Relaxed structures: WTi2Si2C5

One point defect at a time was put into WTi2Si2C5: Si vacancy (site 1 of 2); W-on-Si antisite (site 1 of 2); Si-on-W antisite. The perfect cell has 40 atoms. Its lattice was held, and the atoms relaxed.

WTi2Si2C5 (R3m), relaxed in r2SCAN+SOC:
{"group": "R3m", "cell": {"a": 3.178, "c": 40.961}, "sites": [["C", "3a", 0, 0, 0.005], ["C", "3a", 0, 0, 0.196], ["C", "3a", 0, 0, 0.3988], ["C", "3a", 0, 0, 0.6004], ["C", "3a", 0, 0, 0.802], ["Si", "3a", 0, 0, 0.0512], ["Si", "3a", 0, 0, 0.8479], ["Ti", "3a", 0, 0, 0.4495], ["Ti", "3a", 0, 0, 0.652], ["W", "3a", 0, 0, 0.2472]]}

A neutral Si vacancy (site 1 of 2) in WTi2Si2C5 (R3m), 40-atom cell, relaxed in r2SCAN:
{"group": "R3m", "cell": {"a": 6.356, "c": 40.966}, "sites": [["C", "3a", 0, 0, 0], ["C", "3a", 0, 0, 0.1951], ["C", "3a", 0, 0, 0.4001], ["C", "3a", 0, 0, 0.6017], ["C", "3a", 0, 0, 0.8044], ["C", "9b", 0.0019, 0.5009, 0.9957], ["C", "9b", 0.0027, 0.5013, 0.1977], ["C", "9b", 0.0048, 0.5024, 0.4003], ["C", "9b", 0.1678, 0.3355, 0.1366], ["C", "9b", 0.1954, 0.3907, 0.932], ["Si", "3a", 0, 0, 0.1504], ["Si", "9b", 0.0014, 0.5007, 0.1522], ["Si", "9b", 0.1691, 0.3382, 0.2838], ["Ti", "3a", 0, 0, 0.3481], ["Ti", "3a", 0, 0, 0.5507], ["Ti", "9b", 0.1682, 0.3363, 0.6817], ["Ti", "9b", 0.1693, 0.3386, 0.883], ["W", "3a", 0, 0, 0.7537], ["W", "9b", 0.0016, 0.5008, 0.7526]]}

A neutral Si vacancy (site 1 of 2) in WTi2Si2C5 (R3m), 40-atom cell, relaxed in PBEsol:
{"group": "R3m", "cell": {"a": 6.325, "c": 40.886}, "sites": [["C", "3a", 0, 0, 0.0011], ["C", "3a", 0, 0, 0.1957], ["C", "3a", 0, 0, 0.3982], ["C", "3a", 0, 0, 0.5996], ["C", "3a", 0, 0, 0.805], ["C", "9b", 0.0026, 0.5013, 0.1969], ["C", "9b", 0.0583, 0.5292, 0.4014], ["C", "9b", 0.1678, 0.3356, 0.3373], ["C", "9b", 0.1681, 0.3361, 0.1355], ["C", "9b", 0.1695, 0.339, 0.9333], ["Si", "3a", 0, 0, 0.8499], ["Si", "9b", 0.0056, 0.5028, 0.0493], ["Si", "9b", 0.1674, 0.3348, 0.1812], ["Ti", "3a", 0, 0, 0.449], ["Ti", "3a", 0, 0, 0.6513], ["Ti", "9b", 0.0039, 0.502, 0.6515], ["Ti", "9b", 0.0057, 0.5029, 0.4503], ["W", "3a", 0, 0, 0.2462], ["W", "9b", 0.1681, 0.3361, 0.5807]]}

A neutral W-on-Si antisite (site 1 of 2) in WTi2Si2C5 (R3m), 40-atom cell, relaxed in r2SCAN:
{"group": "R3m", "cell": {"a": 6.356, "c": 40.966}, "sites": [["C", "3a", 0, 0, 0.198], ["C", "3a", 0, 0, 0.3998], ["C", "3a", 0, 0, 0.6015], ["C", "3a", 0, 0, 0.8037], ["C", "3a", 0, 0, 0.9947], ["C", "9b", 0.0004, 0.5002, 0.3993], ["C", "9b", 0.0005, 0.5002, 0.9957], ["C", "9b", 0.0007, 0.5003, 0.8037], ["C", "9b", 0.001, 0.5005, 0.1972], ["C", "9b", 0.1742, 0.3484, 0.9351], ["Si", "3a", 0, 0, 0.1521], ["Si", "9b", 0.0002, 0.5001, 0.1516], ["Si", "9b", 0.1684, 0.3369, 0.2835], ["Ti", "3a", 0, 0, 0.3486], ["Ti", "3a", 0, 0, 0.5496], ["Ti", "9b", 0.0021, 0.5011, 0.3486], ["Ti", "9b", 0.0036, 0.5018, 0.5499], ["W", "3a", 0, 0, 0.7528], ["W", "3a", 0, 0, 0.947], ["W", "9b", 0.0007, 0.5004, 0.7527]]}

A neutral W-on-Si antisite (site 1 of 2) in WTi2Si2C5 (R3m), 40-atom cell, relaxed in PBEsol:
{"group": "R3m", "cell": {"a": 6.325, "c": 40.886}, "sites": [["C", "3a", 0, 0, 0.0055], ["C", "3a", 0, 0, 0.1963], ["C", "3a", 0, 0, 0.3986], ["C", "3a", 0, 0, 0.5998], ["C", "3a", 0, 0, 0.802], ["C", "9b", 0.0155, 0.5077, 0.3984], ["C", "9b", 0.1669, 0.3338, 0.5298], ["C", "9b", 0.167, 0.334, 0.1359], ["C", "9b", 0.1674, 0.3347, 0.3375], ["C", "9b", 0.1676, 0.3352, 0.9345], ["Si", "3a", 0, 0, 0.848], ["Si", "9b", 0.0042, 0.5021, 0.0498], ["Si", "9b", 0.1667, 0.3335, 0.1818], ["Ti", "3a", 0, 0, 0.4501], ["Ti", "3a", 0, 0, 0.6508], ["Ti", "9b", 0.1673, 0.3346, 0.9848], ["Ti", "9b", 0.168, 0.3361, 0.7832], ["W", "3a", 0, 0, 0.0531], ["W", "3a", 0, 0, 0.247], ["W", "9b", 0.168, 0.3361, 0.5805]]}

A neutral Si-on-W antisite in WTi2Si2C5 (R3m), 40-atom cell, relaxed in r2SCAN:
{"group": "R3m", "cell": {"a": 6.356, "c": 40.966}, "sites": [["C", "3a", 0, 0, 0.1971], ["C", "3a", 0, 0, 0.4046], ["C", "3a", 0, 0, 0.6011], ["C", "3a", 0, 0, 0.8008], ["C", "3a", 0, 0, 0.9958], ["C", "9b", 0.0001, 0.5, 0.6012], ["C", "9b", 0.0012, 0.5006, 0.9958], ["C", "9b", 0.0255, 0.5127, 0.402], ["C", "9b", 0.1671, 0.3343, 0.5301], ["C", "9b", 0.1675, 0.3351, 0.136], ["Si", "3a", 0, 0, 0.1508], ["Si", "3a", 0, 0, 0.7532], ["Si", "3a", 0, 0, 0.9492], ["Si", "9b", 0.0002, 0.5001, 0.9492], ["Si", "9b", 0.1674, 0.3347, 0.484], ["Ti", "3a", 0, 0, 0.3505], ["Ti", "3a", 0, 0, 0.55], ["Ti", "9b", 0.0004, 0.5002, 0.3489], ["Ti", "9b", 0.1667, 0.3334, 0.8834], ["W", "9b", 0.0186, 0.5093, 0.7517]]}

A neutral Si-on-W antisite in WTi2Si2C5 (R3m), 40-atom cell, relaxed in PBEsol:
{"group": "R3m", "cell": {"a": 6.325, "c": 40.886}, "sites": [["C", "3a", 0, 0, 0.0041], ["C", "3a", 0, 0, 0.1991], ["C", "3a", 0, 0, 0.3989], ["C", "3a", 0, 0, 0.596], ["C", "3a", 0, 0, 0.8029], ["C", "9b", 0.0007, 0.5003, 0.8032], ["C", "9b", 0.0014, 0.5007, 0.1976], ["C", "9b", "1/6", 0.3333, 0.7322], ["C", "9b", 0.1676, 0.3351, 0.3374], ["C", "9b", 0.1796, 0.3591, 0.9316], ["Si", "3a", 0, 0, 0.0509], ["Si", "3a", 0, 0, 0.2463], ["Si", "3a", 0, 0, 0.8492], ["Si", "9b", 0.0016, 0.5008, 0.8494], ["Si", "9b", 0.1668, 0.3336, 0.3842], ["Ti", "3a", 0, 0, 0.4498], ["Ti", "3a", 0, 0, 0.6494], ["Ti", "9b", 0.1667, 0.3333, 0.7831], ["Ti", "9b", 0.1668, 0.3336, 0.9843], ["W", "9b", 0.1758, 0.3516, 0.5816]]}

A neutral Si-on-W antisite in WTi2Si2C5 (R3m), 40-atom cell, relaxed in r2SCAN+SOC:
{"group": "R3m", "cell": {"a": 6.356, "c": 40.961}, "sites": [["C", "3a", 0, 0, 0.1971], ["C", "3a", 0, 0, 0.4046], ["C", "3a", 0, 0, 0.6011], ["C", "3a", 0, 0, 0.8008], ["C", "3a", 0, 0, 0.9958], ["C", "9b", 0, 0.5, 0.6011], ["C", "9b", 0.0012, 0.5006, 0.9958], ["C", "9b", 0.0254, 0.5127, 0.402], ["C", "9b", 0.1671, 0.3343, 0.5301], ["C", "9b", 0.1675, 0.335, 0.136], ["Si", "3a", 0, 0, 0.1508], ["Si", "3a", 0, 0, 0.7533], ["Si", "3a", 0, 0, 0.9491], ["Si", "9b", 0.0002, 0.5001, 0.9492], ["Si", "9b", 0.1674, 0.3347, 0.484], ["Ti", "3a", 0, 0, 0.3505], ["Ti", "3a", 0, 0, 0.55], ["Ti", "9b", 0.0002, 0.5001, 0.3489], ["Ti", "9b", 0.1667, 0.3334, 0.8834], ["W", "9b", 0.0186, 0.5093, 0.7517]]}
